Relaxed structures: CH4N2S

Hydrostatic pressure was applied to CH4N2S. The atoms and the lattice relaxed at each pressure.

CH4N2S (Pnma), at 1.5 GPa, relaxed in r2SCAN+D3(BJ) (our DFT code):
{"group": "Pnma", "cell": {"a": 6.834, "b": 24.47, "c": 5.459}, "sites": [["C", "4c", 0.0035, 0.25, 0.2524], ["C", "8d", 0.1486, 0.0842, 0.8712], ["H", "8d", 0.0133, 0.1669, 0.2875], ["H", "8d", 0.0386, 0.2038, 0.5589], ["H", "8d", 0.0976, 0.0051, 0.7742], ["H", "8d", 0.1981, 0.6329, 0.1348], ["H", "8d", 0.2065, 0.1657, 0.8925], ["H", "8d", 0.2361, 0.044, 0.5652], ["N", "8d", 0.0108, 0.2034, 0.377], ["N", "8d", 0.1635, 0.0408, 0.7269], ["N", "8d", 0.232, 0.1307, 0.7986], ["S", "4c", 0.0215, 0.75, 0.0584], ["S", "8d", 0.0236, 0.0812, 0.1419]]}

CH4N2S (Pnma), at 1.5 GPa, relaxed in rVV10 (our DFT code):
{"group": "Pnma", "cell": {"a": 6.87, "b": 24.621, "c": 5.477}, "sites": [["C", "4c", 0.0071, 0.25, 0.2573], ["C", "8d", 0.1465, 0.0845, 0.8735], ["H", "8d", 0.0138, 0.1666, 0.2921], ["H", "8d", 0.035, 0.2034, 0.5663], ["H", "8d", 0.0965, 0.0051, 0.7749], ["H", "8d", 0.1999, 0.6335, 0.1366], ["H", "8d", 0.201, 0.1665, 0.8931], ["H", "8d", 0.2348, 0.0444, 0.5652], ["N", "8d", 0.0132, 0.2033, 0.3819], ["N", "8d", 0.1621, 0.0411, 0.7281], ["N", "8d", 0.2313, 0.1312, 0.8023], ["S", "4c", 0.0136, 0.75, 0.0561], ["S", "8d", 0.0188, 0.0815, 0.1445]]}

CH4N2S (Pnma), at 1.5 GPa, relaxed in HSE06+D3 (VASP):
{"group": "Pnma", "cell": {"a": 6.935, "b": 24.554, "c": 5.477}, "sites": [["C", "4c", 0.0061, 0.25, 0.2518], ["C", "8d", 0.1429, 0.0841, 0.8725], ["H", "8d", 0.0118, 0.1673, 0.2869], ["H", "8d", 0.0321, 0.2038, 0.5581], ["H", "8d", 0.0971, 0.0049, 0.7789], ["H", "8d", 0.1978, 0.1653, 0.8899], ["H", "8d", 0.2027, 0.6318, 0.1387], ["H", "8d", 0.2349, 0.0434, 0.5726], ["N", "8d", 0.0122, 0.2037, 0.3754], ["N", "8d", 0.1611, 0.0406, 0.7319], ["N", "8d", 0.2245, 0.1303, 0.7991], ["S", "4c", 0.0129, 0.75, 0.0569], ["S", "8d", 0.0164, 0.0817, 0.1383]]}

CH4N2S (Pnma), at 6 GPa, relaxed in r2SCAN+D3(BJ) (our DFT code):
{"group": "Pnma", "cell": {"a": 6.366, "b": 23.729, "c": 5.302}, "sites": [["C", "4c", 0.0215, 0.25, 0.2538], ["C", "8d", 0.1647, 0.0834, 0.8673], ["H", "8d", 0.0323, 0.1644, 0.2891], ["H", "8d", 0.0584, 0.2027, 0.5684], ["H", "8d", 0.0926, 0.0031, 0.764], ["H", "8d", 0.1813, 0.6339, 0.1178], ["H", "8d", 0.2312, 0.1668, 0.8924], ["H", "8d", 0.2383, 0.0429, 0.5437], ["N", "8d", 0.0281, 0.2021, 0.3812], ["N", "8d", 0.1679, 0.0394, 0.7147], ["N", "8d", 0.2448, 0.631, 0.2928], ["S", "4c", 0.0028, 0.75, 0.065], ["S", "8d", 0.0421, 0.08, 0.1521]]}

CH4N2S (Pnma), at 6 GPa, relaxed in rVV10 (our DFT code):
{"group": "Pnma", "cell": {"a": 6.409, "b": 23.876, "c": 5.33}, "sites": [["C", "4c", 0.0197, 0.25, 0.2548], ["C", "8d", 0.1634, 0.0835, 0.8665], ["H", "8d", 0.0315, 0.1642, 0.2899], ["H", "8d", 0.0575, 0.2024, 0.5702], ["H", "8d", 0.0902, 0.0031, 0.7626], ["H", "8d", 0.182, 0.6343, 0.1164], ["H", "8d", 0.2312, 0.1671, 0.8924], ["H", "8d", 0.2339, 0.043, 0.54], ["N", "8d", 0.0258, 0.202, 0.3825], ["N", "8d", 0.1653, 0.0395, 0.7128], ["N", "8d", 0.2457, 0.6312, 0.2919], ["S", "4c", 0.0039, 0.75, 0.065], ["S", "8d", 0.0415, 0.0801, 0.153]]}

CH4N2S (Pnma), at 6 GPa, relaxed in HSE06+D3 (VASP):
{"group": "Pnma", "cell": {"a": 6.412, "b": 23.747, "c": 5.301}, "sites": [["C", "4c", 0.0238, 0.25, 0.2529], ["C", "8d", 0.1619, 0.0834, 0.8673], ["H", "8d", 0.0327, 0.1646, 0.2887], ["H", "8d", 0.0571, 0.2027, 0.5677], ["H", "8d", 0.0904, 0.0033, 0.7644], ["H", "8d", 0.1819, 0.6332, 0.1195], ["H", "8d", 0.231, 0.1665, 0.8921], ["H", "8d", 0.232, 0.043, 0.543], ["N", "8d", 0.0303, 0.2023, 0.38], ["N", "8d", 0.1639, 0.0396, 0.7146], ["N", "8d", 0.2477, 0.6307, 0.2926], ["S", "4c", 0.0022, 0.25, 0.9357], ["S", "8d", 0.0407, 0.0802, 0.1505]]}
